Relaxed structures: SnGeSe2

Biaxial strain was applied to a sheet of SnGeSe2 in its plane. Positive strain is tensile. Only the atoms relaxed in the strained cells.

A sheet of SnGeSe2, +1% biaxial strain in its plane, relaxed in PBEsol (GPAW):
4
Lattice="4.2717 0 0 0 4.1103 0 0 0 15.9728" pbc="T T F"
Sn 1.41 2.055 6.737
Se 3.377 0 6.797
Ge 3.672 0 9.296
Se 1.143 2.055 9.402

A sheet of SnGeSe2, +2% biaxial strain in its plane, relaxed in PBEsol (GPAW):
4
Lattice="4.314 0 0 0 4.151 0 0 0 15.9728" pbc="T T F"
Sn 1.444 2.075 6.739
Se 3.4 0 6.802
Ge 3.721 0 9.295
Se 1.132 2.075 9.395

A sheet of SnGeSe2, +4% biaxial strain in its plane, relaxed in PBEsol (GPAW):
4
Lattice="4.3986 0 0 0 4.2324 0 0 0 15.9728" pbc="T T F"
Sn 1.517 2.116 6.742
Se 3.442 0 6.816
Ge 3.819 0 9.295
Se 1.11 2.116 9.379
